BaZrSiO5 (C2/c)

This crystal was built from CaHfSiO5 (C2/c) by replacing Ca by Ba, then replacing Hf by Zr.

Our DFT code relaxed the cell in PBEsol, with our DFT code's soft PAW datasets, plane waves to 420 eV, Gaussian smearing of 0.02 eV. A copy was also relaxed with the hybrid HSE06 (our DFT code), the machine-learned potential MACE-MPA-0 and r2SCAN (our DFT code).

Computing times, on virtual CPUs of a shared AMD EPYC server
Method | k-points | One run
PBEsol (our DFT code) | 5×5×4 | 38 s on 1 CPU
r2SCAN (our DFT code) | 5×5×4 | 36 s on 1 CPU
OFR2 (VASP) | 5×5×4 | not given
N12-SX (VASP) | 3×3×2 | not given
HSE06 (our DFT code) | 3×3×2 | 48 s on 1 CPU
MACE-MPA-0 | n/a | under 1 s on 1 CPU
One run is the wall time to compute the 16-atom cell from scratch, at fixed geometry with those k-points, plus any analysis of its bands, orbitals and charges, which differs between methods. Semilocal runs correct the energies, forces and stresses of HSE06 (our DFT code) for a coarse k-mesh, and a single run's time leaves them out.

The HSE06 k-mesh is coarse, which can put its gap about 0.05 eV off.

Monoclinic, C2/c (No. 15), with a = 7.025 Å, b = 9.386 Å, c = 7.547 Å, β = 113.8°
O 4e (0, 0.069, 3/4), 8f (0.086, 0.211, 0.119), 8f (0.186, 0.419, 0.395)
Si 4e (0, 0.313, 1/4)
Ba 4e (0, 0.666, 1/4)
Zr 4a (0, 0, 0)

Ba has 7 O at 2.49 to 2.85 Å; Zr has 6 O at 2.00 to 2.16 Å; Si has 4 O at 1.66 Å.

Property | Method and value
Band gap (eV) | PBEsol gives 4.04, HSE06 gives 5.68, r2SCAN gives 4.55
Formation energy (eV/atom) | PBEsol gives −3.193, HSE06 gives −3.247, MACE-MPA-0 gives −3.241, r2SCAN gives −3.387
Volume per atom (Å³) | PBEsol gives 14.23, HSE06 gives 14.34, MACE-MPA-0 gives 14.93, r2SCAN gives 14.38
Harmonic-mean electron mass (m_e) | PBEsol gives 1.076, HSE06 gives 1.057, r2SCAN gives 1.180
Harmonic-mean hole mass (m_e) | HSE06 gives 1.98
Long-wavelength refractive index | PBEsol gives 1.96, r2SCAN gives 1.89

In PBEsol the gap is indirect; the valence edge is mainly O p; the conduction edge is mainly Zr d.

At 0 K, PBEsol finds it unstable against strain.